Magnetic moments of Mg3NiP2O9 (C2/m)

The starting structure is that of CuZn3P2O9 (C2/m), with Cu replaced by Ni, and Zn replaced by Mg.

Method
VASP relaxed the atoms and the lattice in PBE+U, with PBE PAW potentials (O, Mg, P, Ni_pv), a 520 eV cutoff, Gaussian smearing of 0.05 eV, U = 6.2 eV on Ni d and 4×4×3 k-points along the computed cell's own vectors. r2SCAN was run once at that geometry, with no U, from the same starting spins. The spins are collinear and spin–orbit coupling is left out, so no moment has an orbital part. An atom's moment is the part within a sphere round it, so the atoms' moments needn't add up to the cell's. In a test, such moments on V to Ni lay typically 0.2 to 0.4 μB from measured ordered moments. In a test, a search of spin orders like the one below ended with antiparallel spins for three in four known antiferromagnets, and with parallel ones for seven in eight ferromagnets.

Computing times, on virtual CPUs of a shared Intel Xeon server
Method | k-points | Work | Runs | Total CPU time
PBE+U (VASP) | 4×4×3 | 1 cell of 30 atoms, relaxed | 3 | 87 min
r2SCAN (VASP) | 4×4×3 | 1 cell of 30 atoms, fixed geometry | 1 | 63 min
A total includes any relaxation, mostly from another method's geometry, and further runs for band edges, spin states, other properties or references, whose cells and meshes can differ.

The PBE+U formation energy is against the pure elements, each relaxed by the same method but with no U on Ni. It includes the fitted corrections of Wang et al. (2021) that the Materials Project uses: −0.687 eV for each O and −2.541 eV for each Ni. In a test on known compounds, such values lay typically 0.05 eV per atom from measured enthalpies, and over 0.18 in one case of ten. It doesn't show whether the crystal is stable against other compounds.

Structure
The crystal is monoclinic (C2/m). Its 30-atom cell in JSON:
{"lattice_angstrom": [[5.0289, -4.0663, -0.0034], [5.0289, 4.0663, -0.0034], [-4.9948, 0.0, 8.3387]], "species": ["O", "O", "O", "O", "O", "O", "O", "O", "O", "O", "O", "O", "O", "O", "O", "O", "O", "O", "Mg", "Mg", "Mg", "Mg", "Mg", "Mg", "P", "P", "P", "P", "Ni", "Ni"], "fractional": [[0.1773, 0.8227, 0.0], [0.8227, 0.1773, 0.0], [0.7457, 0.7457, 0.6737], [0.2543, 0.2543, 0.3263], [0.7578, 0.4475, 0.4136], [0.4475, 0.7578, 0.4136], [0.2422, 0.5525, 0.5864], [0.5525, 0.2422, 0.5864], [0.8562, 0.8562, 0.4925], [0.1438, 0.1438, 0.5075], [0.6187, 0.6187, 0.1701], [0.3813, 0.3813, 0.8299], [0.015, 0.6992, 0.2196], [0.6992, 0.015, 0.2196], [0.985, 0.3008, 0.7804], [0.3008, 0.985, 0.7804], [0.6885, 0.6885, 0.9591], [0.3115, 0.3115, 0.0409], [0.2962, 0.6856, 0.1699], [0.6856, 0.2962, 0.1699], [0.7038, 0.3144, 0.8301], [0.3144, 0.7038, 0.8301], [0.1537, 0.1537, 0.1036], [0.8463, 0.8463, 0.8964], [0.704, 0.704, 0.4997], [0.296, 0.296, 0.5003], [0.7597, 0.7597, 0.1494], [0.2403, 0.2403, 0.8506], [0.1866, 0.8134, 0.5], [0.8134, 0.1866, 0.5]]}

Spin moments in μB, in the same order of atoms:
PBE+U: 0.00 0.00 0.00 0.00 0.02 0.02 0.02 0.02 0.04 0.04 0.00 0.00 0.02 0.02 0.02 0.02 0.00 0.00 0.00 0.00 0.00 0.00 0.00 0.00 0.00 0.00 0.00 0.00 1.83 1.83
r2SCAN: 0.00 0.00 0.00 0.00 0.04 0.04 0.04 0.04 0.07 0.07 0.00 0.00 0.03 0.03 0.03 0.03 0.01 0.01 0.00 0.00 0.00 0.00 0.00 0.00 0.00 0.00 0.00 0.00 1.74 1.74

Results
Property | Method and value
Net spin moment of the 30-atom cell | PBE+U gives 4.00 μB, r2SCAN gives 4.00 μB
Formation energy | PBE+U gives −2.768 eV/atom
Volume | PBE+U gives 11.36 Å³ per atom

In PBE+U the state given has parallel spins, and a gap at the computed k-points. Its spins started with sizes of 3 μB on Ni. The crystal was first relaxed from a start with parallel spins, and one other pattern of signs was then tried at that geometry. The first state is the one given. The other had antiparallel spins that cancel, and lay within 1 meV per atom of Ni of it, above or below. So small a difference leaves the true order open. The relaxation kept the symmetry of the atoms and their starting spins. Any distortions of under 0.02 Å were then averaged out.